Relaxed structures: RbKLu2P2O

In RbKLu2P2O, a fraction x of the Rb atoms was replaced by Cs. Every composition used one cell of 14 atoms with 2 of these sites, and the atoms and the lattice relaxed.

RbKLu2P2O (I4mm), relaxed in HSE06 (VASP):
{"group": "I4mm", "cell": {"a": 4.53, "c": 17.088}, "sites": [["K", "2a", 0, 0, 0.6377], ["Lu", "4b", 0, 0.5, 0.3156], ["O", "2a", 0, 0, 0.8144], ["P", "2a", 0, 0, 0.2112], ["P", "2a", 0, 0, 0.4197], ["Rb", "2a", 0, 0, 0.0019]]}

CsRbK2Lu4P4O2 (Amm2), relaxed in PBEsol (VASP):
{"group": "Amm2", "cell": {"a": 6.339, "b": 6.341, "c": 17.236}, "sites": [["Cs", "2a", 0, 0, 0.9941], ["K", "2a", 0, 0, 0.3587], ["K", "2b", 0.5, 0, 0.8585], ["Lu", "8f", 0.2498, 0.25, 0.1851], ["O", "2a", 0, 0, 0.1873], ["O", "2b", 0.5, 0, 0.6864], ["P", "2a", 0, 0, 0.5826], ["P", "2a", 0, 0, 0.7863], ["P", "2b", 0.5, 0, 0.0836], ["P", "2b", 0.5, 0, 0.2886], ["Rb", "2b", 0.5, 0, 0.5011]]}

CsRbK2Lu4P4O2 (Amm2), relaxed in r2SCAN (VASP):
{"group": "Amm2", "cell": {"a": 6.389, "b": 6.39, "c": 17.503}, "sites": [["Cs", "2a", 0, 0, 0.9928], ["K", "2a", 0, 0, 0.3578], ["K", "2b", 0.5, 0, 0.8576], ["Lu", "8f", 0.2497, 0.25, 0.1853], ["O", "2a", 0, 0, 0.1877], ["O", "2b", 0.5, 0, 0.6868], ["P", "2a", 0, 0, 0.5838], ["P", "2a", 0, 0, 0.7857], ["P", "2b", 0.5, 0, 0.0849], ["P", "2b", 0.5, 0, 0.2883], ["Rb", "2b", 0.5, 0, 0.501]]}

CsKLu2P2O (I4mm), relaxed in HSE06 (VASP):
{"group": "I4mm", "cell": {"a": 4.532, "c": 18.108}, "sites": [["Cs", "2a", 0, 0, 0.0025], ["K", "2a", 0, 0, 0.6485], ["Lu", "4b", 0, 0.5, 0.3139], ["O", "2a", 0, 0, 0.8117], ["P", "2a", 0, 0, 0.2145], ["P", "2a", 0, 0, 0.4111]]}

CsKLu2P2O (I4mm), relaxed in PBEsol (VASP):
{"group": "I4mm", "cell": {"a": 4.483, "c": 17.661}, "sites": [["Cs", "2a", 0, 0, 0.0033], ["K", "2a", 0, 0, 0.6458], ["Lu", "4b", 0, 0.5, 0.3141], ["O", "2a", 0, 0, 0.8119], ["P", "2a", 0, 0, 0.2138], ["P", "2a", 0, 0, 0.4132]]}

CsKLu2P2O (I4mm), relaxed in r2SCAN (VASP):
{"group": "I4mm", "cell": {"a": 4.518, "c": 18.01}, "sites": [["Cs", "2a", 0, 0, 0.9961], ["K", "2a", 0, 0, 0.3523], ["Lu", "4b", 0, 0.5, 0.1861], ["O", "2a", 0, 0, 0.1886], ["P", "2a", 0, 0, 0.5888], ["P", "2a", 0, 0, 0.7856]]}
